Relaxed structures: Si3N4

Films of Si3N4 with (0001) faces were cut to different thicknesses. Each has the bulk's composition, and bare surfaces. The in-plane lattice was held at the bulk's, and all atoms relaxed.

The (0001) surface of Si3N4 (P63/m), 4.4 Å film, relaxed in LDA (SIESTA):
21
Lattice="7.5859 0 0 -3.7929 6.5695 0 0 0 15.9252" pbc="T T F"
N 0 4.38 6.151
N 5.307 0.356 6.482
N 1.448 1.796 6.482
N 4.624 4.418 6.482
Si 0.116 2.687 6.649
Si -1.524 5.126 6.649
Si 1.408 5.327 6.649
Si 5.256 1.246 7.963
Si 2.244 1.395 7.963
N 3.793 2.19 7.963
N -0.993 2.458 7.963
Si 3.879 3.929 7.963
N 2.161 4.481 7.963
N -1.168 6.201 7.963
Si 0.116 2.687 9.276
Si -1.524 5.126 9.276
Si 1.408 5.327 9.276
N 5.307 0.356 9.443
N 1.448 1.796 9.443
N 4.624 4.418 9.443
N 0 4.38 9.774

The (0001) surface of Si3N4 (P63/m), 5.9 Å film, relaxed in LDA (SIESTA):
28
Lattice="7.5859 0 0 -3.7929 6.5695 0 0 0 17.3877" pbc="T T F"
N 0 4.38 6.266
N 5.176 0.272 6.45
N 1.44 1.951 6.45
N 4.762 4.347 6.45
Si 0.056 2.713 6.756
Si -1.471 5.164 6.756
Si 1.415 5.261 6.756
Si 5.214 1.205 7.841
Si 2.23 1.452 7.841
Si 3.936 3.913 7.841
N -0.98 2.243 8.008
N 3.793 2.19 7.961
N 2.341 4.6 8.008
N -1.361 6.297 8.008
N 5.154 0.273 9.38
N 1.452 1.97 9.38
N 4.773 4.327 9.38
N 0 4.38 9.427
Si -0.143 2.657 9.547
Si 1.563 5.118 9.547
Si -1.421 5.365 9.547
Si 2.378 1.308 10.631
Si 5.264 1.405 10.631
Si 3.737 3.856 10.631
N -0.969 2.223 10.938
N 2.353 4.619 10.938
N -1.383 6.298 10.938
N 3.793 2.19 11.122

The (0001) surface of Si3N4 (P63/m), 7.3 Å film, relaxed in LDA (SIESTA):
35
Lattice="7.5859 0 0 -3.7929 6.5695 0 0 0 18.8503" pbc="T T F"
N 0 4.38 6.229
N 5.199 0.26 6.491
N 1.419 1.937 6.491
N 4.761 4.372 6.491
Si 0.027 2.706 6.715
Si -1.463 5.193 6.715
Si 1.436 5.24 6.715
Si 5.19 1.182 7.907
Si 2.222 1.483 7.907
N 3.793 2.19 7.948
Si 3.967 3.904 7.907
N -1.037 2.29 7.973
N 2.328 4.527 7.973
N -1.291 6.322 7.973
N 5.29 0.273 9.425
N 1.384 1.852 9.425
Si -0.15 2.639 9.425
N 0 4.38 9.425
N 4.705 4.445 9.425
Si 1.582 5.12 9.425
Si -1.432 5.38 9.425
Si 5.19 1.182 10.944
Si 2.222 1.483 10.944
N 3.793 2.19 10.902
N -1.037 2.29 10.877
Si 3.967 3.904 10.944
N 2.328 4.527 10.877
N -1.291 6.322 10.877
Si 0.027 2.706 12.135
Si -1.463 5.193 12.135
Si 1.436 5.24 12.135
N 5.199 0.26 12.359
N 1.419 1.937 12.359
N 4.761 4.372 12.359
N 0 4.38 12.622
